Relaxed structures: HfZrSn

Films of HfZrSn with (100) faces were cut to different thicknesses. Each has the bulk's composition, and bare surfaces. Indices refer to the conventional cell of the ordered crystal (P4/nmm). The in-plane lattice was held at the bulk's, and all atoms relaxed.

HfZrSn (P4/nmm), relaxed in N12 (VASP):
{"group": "P4/nmm", "origin": 2, "cell": {"a": 4.069, "c": 7.954}, "sites": [["Hf", "2a", 0.25, 0.75, 0], ["Sn", "2c", 0.25, 0.25, 0.274], ["Zr", "2c", 0.25, 0.25, 0.6422]]}

The (100) surface of HfZrSn (P4/nmm), 4.1 Å film, relaxed in r2SCAN (VASP):
6
Lattice="4.147 0 0 0 7.916 0 0 0 15.0428" pbc="T T F"
Sn 2.073 5.821 6.122
Hf 0 0.012 6.477
Zr 2.073 2.69 7.029
Zr 0 5.227 8.014
Hf 2.073 7.904 8.566
Sn 0 2.095 8.92

The (100) surface of HfZrSn (P4/nmm), 4.1 Å film, relaxed in PBEsol (VASP):
6
Lattice="4.0864 0 0 0 7.9066 0 0 0 15.0428" pbc="T T F"
Sn 2.043 5.819 6.107
Hf 0 0.037 6.484
Zr 2.043 2.683 7.04
Zr 0 5.223 8.003
Hf 2.043 7.87 8.559
Sn 0 2.087 8.936

The (100) surface of HfZrSn (P4/nmm), 4.1 Å film, relaxed in N12 (VASP):
6
Lattice="4.0692 0 0 0 7.9541 0 0 0 15.0428" pbc="T T F"
Sn 2.035 5.861 6.1
Hf 0 0.052 6.491
Zr 2.035 2.714 7.039
Zr 0 5.24 8.004
Hf 2.035 7.902 8.552
Sn 0 2.093 8.943

The (100) surface of HfZrSn (P4/nmm), 6.1 Å film, relaxed in r2SCAN (VASP):
9
Lattice="4.147 0 0 0 7.916 0 0 0 17.0856" pbc="T T F"
Hf 0 0.028 6.397
Sn 2.073 5.719 6.378
Zr 2.073 2.667 6.59
Hf 2.073 0.041 8.543
Sn 0 2.216 8.543
Zr 0 5.276 8.543
Zr 2.073 2.667 10.496
Hf 0 0.028 10.688
Sn 2.073 5.719 10.707

The (100) surface of HfZrSn (P4/nmm), 6.1 Å film, relaxed in PBEsol (VASP):
9
Lattice="4.0864 0 0 0 7.9066 0 0 0 17.0856" pbc="T T F"
Hf 0 0.035 6.43
Sn 2.043 5.739 6.4
Zr 2.043 2.79 6.714
Sn 0 2.116 8.543
Zr 0 5.097 8.543
Hf 2.043 7.898 8.543
Zr 2.043 2.79 10.372
Hf 0 0.035 10.655
Sn 2.043 5.739 10.685

The (100) surface of HfZrSn (P4/nmm), 6.1 Å film, relaxed in N12 (VASP):
9
Lattice="4.0692 0 0 0 7.9541 0 0 0 17.0856" pbc="T T F"
Hf 0 0.04 6.418
Sn 2.035 5.788 6.403
Zr 2.035 2.852 6.733
Sn 0 2.082 8.543
Zr 0 5.061 8.543
Hf 2.035 7.928 8.543
Zr 2.035 2.852 10.353
Hf 0 0.04 10.668
Sn 2.035 5.788 10.683

The (100) surface of HfZrSn (P4/nmm), 8.2 Å film, relaxed in r2SCAN (VASP):
12
Lattice="4.147 0 0 0 7.916 0 0 0 19.1284" pbc="T T F"
Sn 2.073 5.815 6.271
Hf 0 0.131 6.366
Zr 2.073 2.779 6.708
Zr 0 5.241 8.373
Hf 2.073 0.022 8.452
Sn 0 2.225 8.637
Sn 2.073 5.691 10.492
Hf 0 7.894 10.677
Zr 2.073 2.675 10.756
Zr 0 5.137 12.42
Hf 2.073 7.785 12.763
Sn 0 2.101 12.857

The (100) surface of HfZrSn (P4/nmm), 8.2 Å film, relaxed in PBEsol (VASP):
12
Lattice="4.0864 0 0 0 7.9066 0 0 0 19.1284" pbc="T T F"
Sn 2.043 5.848 6.313
Hf 0 0.196 6.406
Zr 2.043 2.844 6.77
Zr 0 5.169 8.393
Hf 2.043 0.028 8.468
Sn 0 2.21 8.672
Sn 2.043 5.697 10.457
Zr 2.043 2.738 10.735
Hf 0 7.879 10.66
Zr 0 5.062 12.358
Hf 2.043 7.71 12.722
Sn 0 2.059 12.815

The (100) surface of HfZrSn (P4/nmm), 8.2 Å film, relaxed in N12 (VASP):
12
Lattice="4.0692 0 0 0 7.9541 0 0 0 19.1284" pbc="T T F"
Sn 2.035 5.866 6.331
Hf 0 0.195 6.386
Zr 2.035 2.868 6.781
Zr 0 5.135 8.434
Hf 2.035 0.016 8.45
Sn 0 2.178 8.67
Sn 2.035 5.776 10.458
Zr 2.035 2.82 10.694
Hf 0 7.938 10.678
Zr 0 5.086 12.348
Hf 2.035 7.759 12.743
Sn 0 2.088 12.798

The (100) surface of HfZrSn (P4/nmm), 10.2 Å film, relaxed in N12 (VASP):
15
Lattice="4.0692 0 0 0 7.9541 0 0 0 21.1712" pbc="T T F"
Hf 0 0.118 6.392
Sn 2.035 5.8 6.375
Zr 2.035 2.842 6.73
Zr 0 5.095 8.518
Hf 2.035 7.915 8.471
Sn 0 2.132 8.597
Zr 2.035 2.804 10.586
Sn 2.035 5.738 10.586
Hf 0 7.903 10.586
Sn 0 2.132 12.574
Zr 0 5.095 12.653
Hf 2.035 7.915 12.701
Zr 2.035 2.842 14.441
Hf 0 0.118 14.779
Sn 2.035 5.8 14.796
